Relaxed structures: NbFeSb

In NbFeSb, one Sb atom in 8 was replaced by Ge, Se or Pb. All runs used one cell of 24 atoms, in which the atoms and the lattice relaxed.

Ge substituting for Sb in NbFeSb (F-43m), 1 in 8, relaxed in r2SCAN (VASP):
{"group": "F-43m", "cell": {"a": 11.797}, "sites": [["Fe", "16e", 0.1243, 0.1243, 0.1243], ["Fe", "16e", 0.1265, 0.1265, 0.6265], ["Ge", "4d", 0.25, 0.25, 0.75], ["Nb", "4a", 0, 0, 0], ["Nb", "4b", 0, 0, 0.5], ["Nb", "24g", 0.005, 0.25, 0.75], ["Sb", "4c", 0.25, 0.25, 0.25], ["Sb", "24f", 0, 0, 0.25]]}

Ge substituting for Sb in NbFeSb (F-43m), 1 in 8, relaxed in PBEsol (VASP):
{"group": "F-43m", "cell": {"a": 11.729}, "sites": [["Fe", "16e", 0.1244, 0.1244, 0.1244], ["Fe", "16e", 0.1265, 0.1265, 0.6265], ["Ge", "4d", 0.25, 0.25, 0.75], ["Nb", "4a", 0, 0, 0], ["Nb", "4b", 0, 0, 0.5], ["Nb", "24g", 0.0048, 0.25, 0.75], ["Sb", "4c", 0.25, 0.25, 0.25], ["Sb", "24f", 0, 0, 0.2501]]}

Se substituting for Sb in NbFeSb (F-43m), 1 in 8, relaxed in r2SCAN (VASP):
{"group": "F-43m", "cell": {"a": 11.796}, "sites": [["Fe", "16e", 0.1252, 0.1252, 0.1252], ["Fe", "16e", 0.1282, 0.1282, 0.6282], ["Nb", "4a", 0, 0, 0], ["Nb", "4b", 0, 0, 0.5], ["Nb", "24g", 0.0016, 0.25, 0.75], ["Sb", "4c", 0.25, 0.25, 0.25], ["Sb", "24f", 0, 0, 0.2497], ["Se", "4d", 0.25, 0.25, 0.75]]}

Se substituting for Sb in NbFeSb (F-43m), 1 in 8, relaxed in PBEsol (VASP):
{"group": "F-43m", "cell": {"a": 11.725}, "sites": [["Fe", "16e", 0.1251, 0.1251, 0.1251], ["Fe", "16e", 0.1284, 0.1284, 0.6284], ["Nb", "4a", 0, 0, 0], ["Nb", "4b", 0, 0, 0.5], ["Nb", "24g", 0.0018, 0.25, 0.75], ["Sb", "4c", 0.25, 0.25, 0.25], ["Sb", "24f", 0, 0, 0.2498], ["Se", "4d", 0.25, 0.25, 0.75]]}

Pb substituting for Sb in NbFeSb (F-43m), 1 in 8, relaxed in r2SCAN (VASP):
{"group": "F-43m", "cell": {"a": 11.878}, "sites": [["Fe", "16e", 0.1225, 0.1225, 0.6225], ["Fe", "16e", 0.125, 0.125, 0.125], ["Nb", "4a", 0, 0, 0], ["Nb", "4b", 0, 0, 0.5], ["Nb", "24g", 0.0003, 0.25, 0.25], ["Pb", "4d", 0.25, 0.25, 0.75], ["Sb", "4c", 0.25, 0.25, 0.25], ["Sb", "24f", 0, 0, 0.2501]]}

Pb substituting for Sb in NbFeSb (F-43m), 1 in 8, relaxed in PBEsol (VASP):
{"group": "F-43m", "cell": {"a": 11.806}, "sites": [["Fe", "16e", 0.1226, 0.1226, 0.6226], ["Fe", "16e", 0.125, 0.125, 0.125], ["Nb", "4a", 0, 0, 0], ["Nb", "4b", 0, 0, 0.5], ["Nb", "24g", 0.0004, 0.25, 0.25], ["Pb", "4d", 0.25, 0.25, 0.75], ["Sb", "4c", 0.25, 0.25, 0.25], ["Sb", "24f", 0, 0, 0.2501]]}
